Magnetic moments of NaCrMnO4 (Pnma)

The starting structure is that of NaMn2O4 (Pnma), with the Mn on one of its sites replaced by Cr.

Method
VASP relaxed the atoms and the lattice in PBE+U, with PBE PAW potentials (O, Na_pv, Cr_pv, Mn_pv), a 520 eV cutoff, Gaussian smearing of 0.05 eV, U = 3.7 eV on Cr d, U = 3.9 eV on Mn d and 3×8×2 k-points along the computed cell's own vectors. r2SCAN was run once at that geometry, with no U, from the same starting spins. Its potential for Cr has the 3p shell in the core. The spins are collinear and spin–orbit coupling is left out, so no moment has an orbital part. An atom's moment is the part within a sphere round it, so the atoms' moments needn't add up to the cell's. In a test, such moments on V to Ni lay typically 0.2 to 0.4 μB from measured ordered moments. In a test, a search of spin orders like the one below ended with antiparallel spins for three in four known antiferromagnets, and with parallel ones for seven in eight ferromagnets.

Computing times, on virtual CPUs of a shared server
Method | k-points | Work | Runs | Total CPU time
PBE+U (VASP) | 3×8×2 | 1 cell of 28 atoms, relaxed | 4 | 3 h
r2SCAN (VASP) | 3×8×2 | 1 cell of 28 atoms, fixed geometry | 1 | 86 min
A total includes any relaxation, mostly from another method's geometry, and further runs for band edges, spin states, other properties or references, whose cells and meshes can differ.

The PBE+U formation energy is against the pure elements, each relaxed by the same method but with no U on Cr or Mn. It includes the fitted corrections of Wang et al. (2021) that the Materials Project uses: −0.687 eV for each O, −1.999 eV for each Cr and −1.668 eV for each Mn. In a test on known compounds, such values lay typically 0.05 eV per atom from measured enthalpies, and over 0.18 in one case of ten. It doesn't show whether the crystal is stable against other compounds.

Results
Property | Method and value
Net spin moment of the 28-atom cell | PBE+U gives 24.00 μB, r2SCAN gives 24.00 μB
Formation energy | PBE+U gives −2.090 eV/atom
Volume | PBE+U gives 10.29 Å³ per atom

In PBE+U the state given has parallel spins, and a gap at the computed k-points. Its spins started with sizes of 4 μB on Cr and 5 μB on Mn. The crystal was first relaxed from a start with parallel spins, and two other patterns of signs were then tried at that geometry. The first state is the one given. The nearest other had antiparallel spins that cancel, and lay 8 meV per atom of Cr or Mn above it. So small a difference leaves the true order open. The relaxation kept the symmetry of the atoms and their starting spins. Any distortions of under 0.02 Å were then averaged out.

Structure
The crystal is orthorhombic, Pnma (No. 62), with a = 9.159 Å, b = 2.952 Å, c = 10.659 Å. These and the sites are of the conventional cell, and the computed one has 28 atoms.

Element | Site | Position | Spin moment in PBE+U (μB) | Spin moment in r2SCAN (μB)
O | 4c | 0.1866, 3/4, 0.1522 | −0.08 | 0.00
O | 4c | 0.1152, 3/4, 0.4770 | −0.07 | −0.02
O | 4c | 0.4625, 1/4, 0.2224 | −0.05 | 0.01
O | 4c | 0.0791, 1/4, 0.9316 | −0.14 | −0.04
Na | 4c | 0.2343, 1/4, 0.3426 | 0.00 | 0.00
Cr | 4c | 0.0825, 1/4, 0.6002 | 2.94 | 2.85
Mn | 4c | 0.0533, 1/4, 0.1155 | 3.27 | 3.05